Relaxed structures: SiC

Hydrostatic pressure was applied to SiC. The atoms and the lattice relaxed at each pressure.

SiC (I212121), relaxed in LDA (Quantum ESPRESSO):
{"group": "I2_12_12_1", "cell": {"a": 4.296, "b": 4.453, "c": 8.89}, "sites": [["C", "4b", 0.25, 0.4277, 0.5], ["C", "4c", 0, 0.25, 0.4038], ["Si", "4a", 0.1722, 0, 0.25], ["Si", "4c", 0, 0.25, 0.8973]]}

SiC (I212121), relaxed in vdW-DF2 (VASP):
{"group": "I2_12_12_1", "cell": {"a": 4.503, "b": 4.555, "c": 9.092}, "sites": [["C", "4b", 0.25, 0.44, 0.5], ["C", "4c", 0, 0.25, 0.3967], ["Si", "4a", 0.1867, 0, 0.25], ["Si", "4c", 0, 0.25, 0.8939]]}

SiC (I212121), relaxed in HSE06 (VASP):
{"group": "I2_12_12_1", "cell": {"a": 4.353, "b": 4.465, "c": 8.928}, "sites": [["C", "4b", 0.25, 0.4326, 0.5], ["C", "4c", 0, 0.25, 0.4011], ["Si", "4a", 0.1771, 0, 0.25], ["Si", "4c", 0, 0.25, 0.8963]]}

SiC (I212121), at 5 GPa, relaxed in r2SCAN (VASP):
{"group": "I2_12_12_1", "cell": {"a": 4.334, "b": 4.437, "c": 8.907}, "sites": [["C", "4b", 0.25, 0.4336, 0.5], ["C", "4c", 0, 0.25, 0.4012], ["Si", "4a", 0.1771, 0, 0.25], ["Si", "4c", 0, 0.25, 0.8962]]}

SiC (I212121), at 5 GPa, relaxed in PBEsol (VASP):
{"group": "I2_12_12_1", "cell": {"a": 4.279, "b": 4.454, "c": 8.887}, "sites": [["C", "4b", 0.25, 0.4272, 0.5], ["C", "4c", 0, 0.25, 0.4041], ["Si", "4a", 0.1705, 0, 0.25], ["Si", "4c", 0, 0.25, 0.8979]]}

SiC (I212121), at 5 GPa, relaxed in vdW-DF2 (VASP):
{"group": "I2_12_12_1", "cell": {"a": 4.449, "b": 4.51, "c": 9.012}, "sites": [["C", "4b", 0.25, 0.439, 0.5], ["C", "4c", 0, 0.25, 0.3976], ["Si", "4a", 0.1854, 0, 0.25], ["Si", "4c", 0, 0.25, 0.8944]]}

SiC (I212121), at 5 GPa, relaxed in HSE06 (VASP):
{"group": "I2_12_12_1", "cell": {"a": 4.315, "b": 4.426, "c": 8.864}, "sites": [["C", "4b", 0.25, 0.4318, 0.5], ["C", "4c", 0, 0.25, 0.4019], ["Si", "4a", 0.1758, 0, 0.25], ["Si", "4c", 0, 0.25, 0.8969]]}

SiC (I212121), at 10 GPa, relaxed in r2SCAN (VASP):
{"group": "I2_12_12_1", "cell": {"a": 4.295, "b": 4.402, "c": 8.854}, "sites": [["C", "4b", 0.25, 0.4333, 0.5], ["C", "4c", 0, 0.25, 0.4018], ["Si", "4a", 0.1758, 0, 0.25], ["Si", "4c", 0, 0.25, 0.8965]]}

SiC (I212121), at 10 GPa, relaxed in PBEsol (VASP):
{"group": "I2_12_12_1", "cell": {"a": 4.239, "b": 4.42, "c": 8.836}, "sites": [["C", "4b", 0.25, 0.4273, 0.5], ["C", "4c", 0, 0.25, 0.4045], ["Si", "4a", 0.1692, 0, 0.25], ["Si", "4c", 0, 0.25, 0.8981]]}

SiC (I212121), at 10 GPa, relaxed in vdW-DF2 (VASP):
{"group": "I2_12_12_1", "cell": {"a": 4.403, "b": 4.467, "c": 8.945}, "sites": [["C", "4b", 0.25, 0.4382, 0.5], ["C", "4c", 0, 0.25, 0.3984], ["Si", "4a", 0.184, 0, 0.25], ["Si", "4c", 0, 0.25, 0.8948]]}

SiC (I212121), at 10 GPa, relaxed in HSE06 (VASP):
{"group": "I2_12_12_1", "cell": {"a": 4.278, "b": 4.394, "c": 8.812}, "sites": [["C", "4b", 0.25, 0.4316, 0.5], ["C", "4c", 0, 0.25, 0.4023], ["Si", "4a", 0.1747, 0, 0.25], ["Si", "4c", 0, 0.25, 0.8972]]}

SiC (I212121), at 15 GPa, relaxed in r2SCAN (VASP):
{"group": "I2_12_12_1", "cell": {"a": 4.258, "b": 4.37, "c": 8.807}, "sites": [["C", "4b", 0.25, 0.4331, 0.5], ["C", "4c", 0, 0.25, 0.4023], ["Si", "4a", 0.1745, 0, 0.25], ["Si", "4c", 0, 0.25, 0.8967]]}

SiC (I212121), at 15 GPa, relaxed in PBEsol (VASP):
{"group": "I2_12_12_1", "cell": {"a": 4.199, "b": 4.386, "c": 8.8}, "sites": [["C", "4b", 0.25, 0.4277, 0.5], ["C", "4c", 0, 0.25, 0.405], ["Si", "4a", 0.1674, 0, 0.25], ["Si", "4c", 0, 0.25, 0.8982]]}

SiC (I212121), at 15 GPa, relaxed in vdW-DF2 (VASP):
{"group": "I2_12_12_1", "cell": {"a": 4.36, "b": 4.43, "c": 8.886}, "sites": [["C", "4b", 0.25, 0.4375, 0.5], ["C", "4c", 0, 0.25, 0.3991], ["Si", "4a", 0.1827, 0, 0.25], ["Si", "4c", 0, 0.25, 0.8951]]}

SiC (I212121), at 15 GPa, relaxed in HSE06 (VASP):
{"group": "I2_12_12_1", "cell": {"a": 4.244, "b": 4.364, "c": 8.763}, "sites": [["C", "4b", 0.25, 0.4314, 0.5], ["C", "4c", 0, 0.25, 0.4026], ["Si", "4a", 0.1737, 0, 0.25], ["Si", "4c", 0, 0.25, 0.8975]]}

SiC (I212121), at 20 GPa, relaxed in r2SCAN (VASP):
{"group": "I2_12_12_1", "cell": {"a": 4.224, "b": 4.34, "c": 8.765}, "sites": [["C", "4b", 0.25, 0.433, 0.5], ["C", "4c", 0, 0.25, 0.4028], ["Si", "4a", 0.1731, 0, 0.25], ["Si", "4c", 0, 0.25, 0.8969]]}

SiC (I212121), at 20 GPa, relaxed in PBEsol (VASP):
{"group": "I2_12_12_1", "cell": {"a": 4.158, "b": 4.35, "c": 8.781}, "sites": [["C", "4b", 0.25, 0.4284, 0.5], ["C", "4c", 0, 0.25, 0.4056], ["Si", "4a", 0.1649, 0, 0.25], ["Si", "4c", 0, 0.25, 0.8978]]}

SiC (I212121), at 20 GPa, relaxed in LDA (Quantum ESPRESSO):
{"group": "I2_12_12_1", "cell": {"a": 4.146, "b": 4.323, "c": 8.711}, "sites": [["C", "4b", 0.25, 0.4284, 0.5], ["C", "4c", 0, 0.25, 0.4053], ["Si", "4a", 0.1668, 0, 0.25], ["Si", "4c", 0, 0.25, 0.8981]]}

SiC (I212121), at 20 GPa, relaxed in vdW-DF2 (VASP):
{"group": "I2_12_12_1", "cell": {"a": 4.322, "b": 4.396, "c": 8.832}, "sites": [["C", "4b", 0.25, 0.437, 0.5], ["C", "4c", 0, 0.25, 0.3997], ["Si", "4a", 0.1815, 0, 0.25], ["Si", "4c", 0, 0.25, 0.8954]]}

SiC (I212121), at 20 GPa, relaxed in HSE06 (VASP):
{"group": "I2_12_12_1", "cell": {"a": 4.212, "b": 4.336, "c": 8.72}, "sites": [["C", "4b", 0.25, 0.4313, 0.5], ["C", "4c", 0, 0.25, 0.403], ["Si", "4a", 0.1727, 0, 0.25], ["Si", "4c", 0, 0.25, 0.8977]]}
